Relaxed structures from a DFT study of Ca on In's site in ZnInGaO4 (R3m); ordered model

They can include metastable forms, forms that only their symmetry keeps from distorting, and reference structures, such as a clean host or a free molecule. Many lattices were held, and may come from another functional.

A supercell with the defect (1 Ca, 9 Ga, 8 In, 36 O and 9 Zn atoms, charge -1), relaxed in r2SCAN:
63
Lattice="-4.9757 -8.6182 0 -9.9514 0 0 3.3171 -3.8303 -8.603" pbc="T T T"
Zn -9.951 -9.576 -8.596
Zn -3.318 -3.829 -8.596
O -8.289 -10.53 -8.051
O -4.984 -10.535 -8.056
O -6.641 -7.665 -8.056
O -3.307 -7.654 -8.063
O -1.652 -10.553 -8.019
O -0.002 -7.657 -8.042
O -4.99 -4.77 -8.019
O -1.657 -4.79 -8.042
O 1.672 -4.779 -8.029
Ga -11.611 -10.521 -6.052
Ga -8.287 -10.531 -6.08
Ga -4.982 -10.532 -6.085
O -9.936 -9.572 -6.122
O -6.634 -9.577 -6.111
O -3.335 -9.571 -6.133
Ga -9.95 -7.663 -6.066
Ga -6.636 -7.667 -6.085
Ga -3.32 -7.663 -6.079
O -8.292 -6.719 -6.124
O -4.98 -6.722 -6.133
O -1.66 -6.705 -6.081
Ga -8.307 -4.797 -6.05
Ga -4.964 -4.796 -6.051
Ga -1.659 -4.786 -6.067
O -3.305 -3.821 -6.123
O -0.012 -3.823 -6.124
O -6.639 -3.834 -5.984
O -11.61 -10.388 -4.149
O -9.947 -7.665 -4.117
O -6.635 -7.67 -4.14
O -3.323 -7.665 -4.124
O -8.419 -4.861 -4.144
O -4.85 -4.861 -4.149
O -1.66 -4.783 -4.117
O -3.307 -1.91 -4.138
O -0.009 -1.912 -4.14
In -6.633 -9.575 -3.056
Ca -6.635 -3.831 -3.091
In -13.269 -9.576 -3.036
In -9.949 -9.575 -3.033
In -11.612 -6.705 -3.05
In -8.29 -6.704 -3.029
In -4.976 -6.703 -3.036
In -9.951 -3.827 -3.029
In -3.315 -3.829 -3.033
O -11.61 -8.602 -1.96
O -8.283 -8.622 -1.98
O -4.978 -8.62 -1.985
O -6.629 -5.86 -1.952
O -9.967 -5.755 -1.972
O -3.302 -5.754 -1.96
O -1.657 -2.862 -1.98
O -8.389 -2.812 -1.953
O -4.875 -2.816 -1.966
Zn -8.29 -8.62 -0.007
Zn -4.975 -8.617 -0.02
Zn -6.629 -5.755 -0.013
Zn -9.953 -5.745 -0.014
Zn -8.299 -2.861 -0.013
Zn -4.965 -2.866 -0.03
Zn -1.66 -2.867 -0.007

A supercell with the defect (1 Ca, 25 Ga, 24 In, 100 O and 25 Zn atoms, charge -1), relaxed in r2SCAN:
175
Lattice="-8.2929 -4.7879 8.603 0 9.5758 8.603 -8.2929 4.7879 -8.603" pbc="T T T"
Ga -9.968 3.821 -6.053
Ga -6.618 3.821 -6.053
Ga -8.293 6.721 -6.053
O -8.293 4.788 -5.998
O -10.083 3.754 -4.151
O -6.503 3.754 -4.151
O -8.293 6.855 -4.151
Ca -8.293 4.788 -3.095
In -13.267 1.916 -3.035
In -9.952 1.911 -3.039
In -6.634 1.911 -3.039
In -3.319 1.916 -3.035
In -11.615 4.789 -3.039
In -4.972 4.789 -3.039
In -9.955 7.663 -3.039
In -6.631 7.663 -3.039
In -8.293 10.531 -3.035
O -8.293 2.748 -1.964
O -11.627 2.863 -1.968
O -4.959 2.863 -1.968
O -10.06 5.808 -1.964
O -6.527 5.807 -1.964
O -8.293 8.637 -1.968
Zn -13.266 -0.001 0.008
Zn -3.32 -0.001 0.008
Zn 0 0 0.003
Zn -14.927 2.876 0.008
Zn -11.604 2.876 -0.007
Zn -8.293 2.862 -0.03
Zn -4.982 2.876 -0.007
Zn -1.659 2.876 0.008
Zn -9.961 5.751 -0.03
Zn -6.625 5.751 -0.03
Zn -8.293 8.611 -0.007
Zn -9.954 11.489 0.008
Zn -6.632 11.489 0.008
O -13.262 1.919 0.546
O -3.324 1.919 0.546
O -8.293 4.788 0.541
O -8.293 10.525 0.546
O -9.954 1.907 0.562
O -6.632 1.907 0.562
O -11.618 4.79 0.562
O -4.968 4.79 0.562
O -9.958 7.666 0.562
O -6.628 7.666 0.562
Ga -11.605 -0.957 2.532
Ga -8.293 -0.96 2.528
Ga -4.981 -0.957 2.532
O -13.248 0.011 2.475
O -9.946 -0.002 2.514
O -6.64 -0.002 2.514
O -3.339 0.012 2.475
Ga -13.257 1.922 2.521
Ga -9.948 1.915 2.525
Ga -6.638 1.915 2.525
Ga -3.329 1.922 2.521
O -14.907 2.885 2.475
O -11.599 2.879 2.507
O -8.293 2.876 2.508
O -4.988 2.88 2.507
O -1.679 2.885 2.475
Ga -14.924 4.792 2.532
Ga -11.609 4.791 2.525
Ga -8.293 4.788 2.511
Ga -4.977 4.791 2.525
Ga -1.661 4.792 2.532
O -9.949 5.744 2.508
O -6.637 5.744 2.508
O -13.268 5.752 2.514
O -3.318 5.752 2.514
Ga -13.271 7.662 2.528
Ga -9.954 7.658 2.525
Ga -6.632 7.658 2.525
Ga -3.315 7.662 2.528
O -11.615 8.614 2.514
O -8.293 8.605 2.507
O -4.971 8.614 2.514
Ga -11.612 10.529 2.532
Ga -8.293 10.52 2.521
Ga -4.974 10.529 2.532
O -9.952 11.467 2.475
O -6.634 11.467 2.475
O -11.593 -0.96 4.485
O -8.293 -0.962 4.486
O -4.993 -0.959 4.485
O -13.254 1.923 4.464
O -9.947 1.916 4.478
O -6.639 1.916 4.478
O -3.332 1.923 4.464
O -14.92 4.803 4.485
O -11.607 4.792 4.478
O -8.293 4.788 4.474
O -4.979 4.792 4.478
O -1.666 4.804 4.485
O -13.273 7.663 4.486
O -9.954 7.656 4.478
O -6.632 7.656 4.478
O -3.313 7.663 4.486
O -11.62 10.519 4.485
O -8.293 10.516 4.464
O -4.966 10.519 4.485
In -11.612 2.872 5.549
In -8.293 2.874 5.549
In -4.975 2.872 5.549
In -9.95 5.745 5.549
In -6.636 5.745 5.549
In -8.293 8.62 5.549
In -8.293 -2.873 5.568
In -9.948 -0.002 5.559
In -6.638 -0.002 5.559
In -13.268 5.749 5.559
In -3.318 5.749 5.559
In -14.927 8.618 5.568
In -11.613 8.616 5.559
In -4.973 8.616 5.559
In -1.659 8.618 5.568
O -9.945 -1.916 6.632
O -6.641 -1.916 6.632
O -11.587 0.963 6.617
O -8.293 0.963 6.618
O -4.999 0.963 6.617
O -13.253 3.847 6.616
O -9.949 3.832 6.615
O -6.637 3.832 6.615
O -3.333 3.847 6.617
O -14.925 6.709 6.632
O -11.605 6.7 6.618
O -8.293 6.7 6.615
O -4.981 6.7 6.618
O -1.661 6.709 6.632
O -13.273 9.571 6.632
O -9.958 9.553 6.617
O -6.628 9.553 6.617
O -3.313 9.571 6.632
Zn -11.612 0.959 8.586
Zn -8.293 0.963 8.591
Zn -4.974 0.959 8.586
Zn -13.268 3.828 8.586
Zn -9.951 3.831 8.588
Zn -6.635 3.831 8.588
Zn -3.318 3.828 8.586
Zn -11.605 6.7 8.591
Zn -8.293 6.702 8.588
Zn -4.981 6.7 8.591
Zn -9.949 9.576 8.586
Zn -6.637 9.576 8.586
O -8.293 -2.883 9.179
O -9.949 0.014 9.157
O -6.637 0.013 9.157
O -11.606 2.875 9.158
O -8.293 2.878 9.162
O -4.98 2.875 9.158
O -13.256 5.741 9.157
O -9.947 5.743 9.162
O -6.639 5.743 9.162
O -3.33 5.741 9.157
O -14.936 8.623 9.179
O -11.6 8.609 9.157
O -8.293 8.613 9.158
O -4.986 8.609 9.157
O -1.65 8.623 9.179
O -8.293 0.961 11.118
Ga -8.293 2.873 11.137
O -9.95 3.831 11.121
O -6.636 3.831 11.12
Ga -9.952 5.746 11.137
Ga -6.634 5.746 11.137
O -11.607 6.702 11.118
O -8.293 6.701 11.121
O -4.978 6.702 11.118
O -8.293 2.874 13.093
O -9.95 5.745 13.093
O -6.636 5.744 13.093
O -8.293 4.788 15.234

A supercell with the defect (1 Ca, 9 Ga, 8 In, 36 O and 9 Zn atoms, charge -1), relaxed in HSE06:
63
Lattice="-4.9688 -8.6062 0 -9.9376 0 0 3.3125 -3.825 -8.6122" pbc="T T T"
O -8.279 -10.516 -8.052
O -4.978 -10.522 -8.056
O -6.633 -7.655 -8.056
O -3.304 -7.644 -8.066
O -1.65 -10.536 -8.018
O -0.002 -7.647 -8.043
O -4.981 -4.765 -8.018
O -1.655 -4.783 -8.043
O 1.668 -4.773 -8.03
Ga -11.595 -10.505 -6.054
Ga -8.276 -10.516 -6.082
Ga -4.976 -10.518 -6.086
O -9.922 -9.557 -6.12
O -6.626 -9.564 -6.112
O -3.332 -9.557 -6.13
Ga -9.936 -7.652 -6.069
Ga -6.628 -7.657 -6.086
Ga -3.317 -7.653 -6.082
O -8.281 -6.71 -6.121
O -4.973 -6.714 -6.13
O -1.659 -6.696 -6.083
Ga -8.296 -4.79 -6.052
Ga -4.957 -4.79 -6.053
Ga -1.657 -4.78 -6.069
O -3.3 -3.815 -6.12
O -0.013 -3.817 -6.121
O -6.63 -3.829 -5.994
O -11.595 -10.375 -4.153
O -4.845 -4.855 -4.153
O -9.936 -7.653 -4.119
O -6.626 -7.661 -4.142
O -3.318 -7.654 -4.125
O -8.407 -4.853 -4.147
O -1.658 -4.779 -4.119
O -3.302 -1.907 -4.141
O -0.011 -1.908 -4.142
In -6.625 -9.562 -3.062
In -11.597 -6.696 -3.056
Ca -6.626 -3.826 -3.092
In -13.251 -9.563 -3.045
In -9.936 -9.562 -3.044
In -8.279 -6.695 -3.039
In -4.969 -6.695 -3.045
In -9.938 -3.822 -3.039
In -3.311 -3.825 -3.044
O -11.594 -8.591 -1.974
O -8.273 -8.61 -1.994
O -4.971 -8.608 -1.997
O -6.62 -5.858 -1.964
O -9.953 -5.746 -1.985
O -3.299 -5.746 -1.974
O -1.655 -2.86 -1.994
O -8.383 -2.805 -1.965
O -4.864 -2.809 -1.978
Zn -11.595 -8.605 0.001
Zn -8.279 -8.608 -0.013
Zn -4.968 -8.605 -0.022
Zn -9.94 -5.738 -0.018
Zn -6.621 -5.748 -0.018
Zn -3.313 -5.737 0.001
Zn -8.29 -2.858 -0.018
Zn -4.958 -2.862 -0.036
Zn -1.658 -2.864 -0.013

A supercell with the defect (1 Ca, 9 Ga, 8 In, 36 O and 9 Zn atoms, charge -1), relaxed in PBEsol:
63
Lattice="-4.9748 -8.6167 0 -9.9497 0 0 3.3166 -3.8296 -8.5971" pbc="T T T"
Zn -9.95 -9.573 -8.591
Zn -3.317 -3.828 -8.591
O -4.984 -10.533 -8.053
O -6.64 -7.664 -8.053
O -3.307 -7.653 -8.059
O -8.288 -10.528 -8.048
O -1.652 -10.55 -8.016
O -0.004 -7.655 -8.039
O -4.989 -4.771 -8.016
O -1.657 -4.791 -8.04
O 1.671 -4.778 -8.025
Ga -8.286 -10.529 -6.075
Ga -4.982 -10.531 -6.08
O -9.934 -9.57 -6.12
O -6.634 -9.576 -6.106
O -3.335 -9.57 -6.129
Ga -9.948 -7.661 -6.062
Ga -6.635 -7.666 -6.08
Ga -3.32 -7.662 -6.075
O -8.291 -6.718 -6.121
O -4.98 -6.722 -6.129
O -1.661 -6.705 -6.076
Ga -1.659 -4.786 -6.062
O -3.304 -3.82 -6.121
O -0.013 -3.822 -6.121
Ga -11.609 -10.519 -6.047
Ga -8.305 -4.796 -6.044
Ga -4.964 -4.795 -6.047
O -6.638 -3.833 -5.982
O -11.609 -10.394 -4.144
O -9.946 -7.664 -4.112
O -6.635 -7.668 -4.134
O -3.324 -7.664 -4.118
O -8.412 -4.856 -4.138
O -4.856 -4.856 -4.144
O -1.66 -4.783 -4.112
O -3.308 -1.911 -4.133
O -0.009 -1.912 -4.134
In -6.633 -9.574 -3.051
Ca -6.634 -3.831 -3.088
In -13.267 -9.577 -3.033
In -9.948 -9.575 -3.03
In -11.612 -6.705 -3.047
In -8.288 -6.703 -3.026
In -4.977 -6.701 -3.033
In -9.949 -3.827 -3.026
In -3.316 -3.829 -3.03
O -11.609 -8.602 -1.959
O -8.283 -8.621 -1.977
O -4.978 -8.618 -1.982
O -6.629 -5.85 -1.953
O -9.965 -5.753 -1.972
O -3.304 -5.753 -1.959
O -1.658 -2.862 -1.976
O -8.381 -2.817 -1.953
O -4.883 -2.82 -1.968
Zn -4.974 -8.615 -0.018
Zn -6.628 -5.754 -0.015
Zn -9.952 -5.744 -0.014
Zn -8.298 -2.861 -0.015
Zn -4.965 -2.866 -0.034
Zn -1.66 -2.866 -0.005
Zn -3.314 -0.002 -0.006
